Relaxed structures: MgV2O4

In MgV2O4, one V atom in 8 was replaced by Al, Cr or Pd. All runs used one cell of 28 atoms, in which the atoms and the lattice relaxed.

Al substituting for V in MgV2O4 (I41/amd), 1 in 8, spin-polarized, relaxed in r2SCAN (doubtful: the reference from which the result counts may be unsound):
{"group": "P2/m", "cell": {"a": 5.893, "b": 5.876, "c": 8.436, "beta": 90.04}, "sites": [["Al", "1c", 0, 0, 0.5], ["Mg", "2m", 0.2462, 0, 0.871], ["Mg", "2n", 0.246, 0.5, 0.6207], ["O", "2m", 0.019, 0, 0.2703], ["O", "2m", 0.4818, 0, 0.2617], ["O", "2n", 0.0171, 0.5, 0.2373], ["O", "2n", 0.4802, 0.5, 0.2465], ["O", "4o", 0.2371, 0.2224, 0.4927], ["O", "4o", 0.252, 0.2675, 0.0094], ["V", "1b", 0, 0.5, 0], ["V", "1e", 0.5, 0.5, 0], ["V", "1g", 0.5, 0, 0.5], ["V", "4o", 0.2517, 0.2509, 0.2511]]}

Al substituting for V in MgV2O4 (I41/amd), 1 in 8, spin-polarized, relaxed in PBEsol:
{"group": "P2/m", "cell": {"a": 5.889, "b": 5.815, "c": 8.329, "beta": 90.19}, "sites": [["Al", "1c", 0, 0, 0.5], ["Mg", "2m", 0.2441, 0, 0.867], ["Mg", "2n", 0.2435, 0.5, 0.618], ["O", "2m", 0.0256, 0, 0.2692], ["O", "2m", 0.477, 0, 0.2596], ["O", "2n", 0.0171, 0.5, 0.2407], ["O", "2n", 0.491, 0.5, 0.2443], ["O", "4o", 0.2384, 0.223, 0.4907], ["O", "4o", 0.2493, 0.2677, 0.0071], ["V", "1b", 0, 0.5, 0], ["V", "1e", 0.5, 0.5, 0], ["V", "1g", 0.5, 0, 0.5], ["V", "4o", 0.2546, 0.2605, 0.2477]]}

Cr substituting for V in MgV2O4 (I41/amd), 1 in 8, spin-polarized, relaxed in r2SCAN (doubtful: the reference from which the result counts may be unsound):
{"group": "P2/m", "cell": {"a": 5.905, "b": 5.887, "c": 8.492, "beta": 90.04}, "sites": [["Cr", "1c", 0, 0, 0.5], ["Mg", "2m", 0.2485, 0, 0.8739], ["Mg", "2n", 0.2477, 0.5, 0.6244], ["O", "2m", 0.02, 0, 0.2636], ["O", "2m", 0.4824, 0, 0.2593], ["O", "2n", 0.0176, 0.5, 0.2368], ["O", "2n", 0.4798, 0.5, 0.2438], ["O", "4o", 0.2479, 0.2293, 0.4903], ["O", "4o", 0.2521, 0.2682, 0.0099], ["V", "1b", 0, 0.5, 0], ["V", "1e", 0.5, 0.5, 0], ["V", "1g", 0.5, 0, 0.5], ["V", "4o", 0.2526, 0.25, 0.25]]}

Pd substituting for V in MgV2O4 (I41/amd), 1 in 8, spin-polarized, relaxed in r2SCAN (doubtful: the reference from which the result counts may be unsound):
{"group": "P2/m", "cell": {"a": 5.907, "b": 5.853, "c": 8.699, "beta": 91.55}, "sites": [["Mg", "2m", 0.2447, 0, 0.6239], ["Mg", "2n", 0.251, 0.5, 0.8849], ["O", "2m", 0.0193, 0, 0.234], ["O", "2m", 0.4784, 0, 0.2388], ["O", "2n", 0.0499, 0.5, 0.2061], ["O", "2n", 0.4986, 0.5, 0.738], ["O", "4o", 0.2593, 0.2269, 0.012], ["O", "4o", 0.2625, 0.2571, 0.4742], ["Pd", "1f", 0, 0.5, 0.5], ["V", "1a", 0, 0, 0], ["V", "1d", 0.5, 0, 0], ["V", "1h", 0.5, 0.5, 0.5], ["V", "4o", 0.2562, 0.2583, 0.247]]}

Pd substituting for V in MgV2O4 (I41/amd), 1 in 8, spin-polarized, relaxed in PBEsol:
{"group": "P2/m", "cell": {"a": 5.859, "b": 5.797, "c": 8.63, "beta": 93.75}, "sites": [["Mg", "2m", 0.235, 0, 0.6158], ["Mg", "2n", 0.2465, 0.5, 0.8716], ["O", "2m", 0.0134, 0, 0.2357], ["O", "2m", 0.4981, 0, 0.2368], ["O", "2n", 0.0664, 0.5, 0.213], ["O", "2n", 0.4952, 0.5, 0.2618], ["O", "4o", 0.2564, 0.2282, 0.0053], ["O", "4o", 0.2614, 0.2578, 0.4681], ["Pd", "1f", 0, 0.5, 0.5], ["V", "1a", 0, 0, 0], ["V", "1d", 0.5, 0, 0], ["V", "1h", 0.5, 0.5, 0.5], ["V", "4o", 0.2591, 0.2395, 0.2378]]}
